Relaxed structures: Hf2NbSe2Te4

In Hf2NbSe2Te4, every Nb atom was replaced by Ta or W. Each began in the structure of Hf2NbSe2Te4, and the atoms and the lattice relaxed within its symmetry.

Hf2NbSe2Te4 (P3m1), relaxed in r2SCAN+rVV10:
{"group": "P3m1", "cell": {"a": 3.794, "c": 19.904}, "sites": [["Hf", "1a", 0, 0, 0.0048], ["Hf", "1a", 0, 0, 0.3344], ["Nb", "1a", 0, 0, 0.6609], ["Se", "1b", "1/3", "2/3", 0.412], ["Se", "1c", "2/3", "1/3", 0.2569], ["Te", "1b", "1/3", "2/3", 0.0965], ["Te", "1b", "1/3", "2/3", 0.7498], ["Te", "1c", "2/3", "1/3", 0.5716], ["Te", "1c", "2/3", "1/3", 0.913]]}

Hf2TaSe2Te4 (P3m1), relaxed in rVV10:
{"group": "P3m1", "cell": {"a": 3.835, "c": 19.944}, "sites": [["Hf", "1a", 0, 0, 0.0056], ["Hf", "1a", 0, 0, 0.3347], ["Se", "1b", "1/3", "2/3", 0.4138], ["Se", "1c", "2/3", "1/3", 0.2558], ["Ta", "1a", 0, 0, 0.6598], ["Te", "1b", "1/3", "2/3", 0.0987], ["Te", "1b", "1/3", "2/3", 0.7496], ["Te", "1c", "2/3", "1/3", 0.5699], ["Te", "1c", "2/3", "1/3", 0.9121]]}

Hf2WSe2Te4 (P3m1), unstable to distortion according to a learned potential, relaxed in rVV10 (doubtful: two programs disagree under rVV10):
{"group": "P3m1", "cell": {"a": 3.8, "c": 19.898}, "sites": [["Hf", "1a", 0, 0, 0.0044], ["Hf", "1a", 0, 0, 0.336], ["Se", "1b", "1/3", "2/3", 0.4163], ["Se", "1c", "2/3", "1/3", 0.2563], ["Te", "1b", "1/3", "2/3", 0.0986], ["Te", "1b", "1/3", "2/3", 0.747], ["Te", "1c", "2/3", "1/3", 0.572], ["Te", "1c", "2/3", "1/3", 0.9099], ["W", "1a", 0, 0, 0.6596]]}
